Ca3Mg2Cu2P4 (P-3m1)

The starting structure is a calculated one, made by putting other elements into a structure from the Materials Project or the Crystallography Open Database and relaxing it with the learned potential PET-OMat.

Structure relaxed by r2SCAN in the program VASP. Also run on that structure: G0W0@HSE06 (VASP). Relaxed separately: PBEsol (VASP).

Computing times, on virtual CPUs of a shared Intel Xeon server
Method | k-points | One run
r2SCAN (VASP) | 8×8×2 | not given
PBEsol (VASP) | 8×8×2 | not given
rSCAN (Quantum ESPRESSO) | 8×8×2 | 6.4 min on 8 CPUs
PBE0 (Quantum ESPRESSO) | 4×4×1 | 4.5 min on 16 CPUs
HSE06 (Quantum ESPRESSO) | 4×4×1 | 6 min on 16 CPUs
G0W0@HSE06 (VASP) | 4×4×1 | not given
evGW0@r2SCAN (VASP) | 4×4×1 | not given
G0W0+BSE (VASP) | 8×8×2 | not given
One run is the wall time to compute the 11-atom cell from scratch, at fixed geometry with those k-points, plus any analysis of its bands, orbitals and charges, which differs between methods. The time of a method with +BSE in its name includes its semilocal bands and screening, but not the run whose gap it borrows.

The G0W0@HSE06 gap is rough, as its basis and k-mesh aren't fully converged. The formation energy's elemental references include orthorhombic P. Optical values are for the mean permittivity over polarisations, from direct transitions, broadened by 0.1 eV or more, and lack excitons, local fields and phonons. They have a k-mesh of their own (12×12×4), which can leave them a few per cent off. For G0W0@HSE06 they come from the transitions of r2SCAN, all moved by the difference between the direct gaps, which can jump by a few tenths of an eV where that gap changes its k-point or its bands. The onset of absorption is not the band gap. In tests on known crystals, it was typically 23% too low in PBEsol and 8% too low in r2SCAN.

Property | r2SCAN | G0W0@HSE06 | PBEsol
Band gap (eV) | 0.56 | 1.14 | 0.26
Formation energy (eV/atom) | −1.045 | n/a | −0.916
Volume per atom (Å³) | 19.69 | n/a | 19.23
Onset of strong absorption (10 per μm), in eV | 2.20 | 2.73 | 1.90

In r2SCAN the gap is indirect; the valence edge is mainly Cu d and P p. The self-consistent evGW0@r2SCAN in the program VASP gives a band gap of 1.07 eV. PBE0 typically makes a semiconductor's gap 0.5 eV too wide. The hybrid PBE0 in the program Quantum ESPRESSO disagrees on the band gap, giving 1.64 eV.

At 0 K, PBEsol finds no imaginary vibration at the zone centre.

{"space_group": "P-3m1 (No. 164)", "abc_angstrom": [4.106, 4.106, 14.84], "angles": [90, 90, 120], "sites": [["Mg", "2d", 0.3333, 0.6667, 0.4371], ["P", "2d", 0.3333, 0.6667, 0.1311], ["P", "2d", 0.6667, 0.3333, 0.3829], ["Ca", "1a", 0, 0, 0], ["Ca", "2c", 0, 0, 0.262], ["Cu", "2d", 0.6667, 0.3333, 0.1318]]}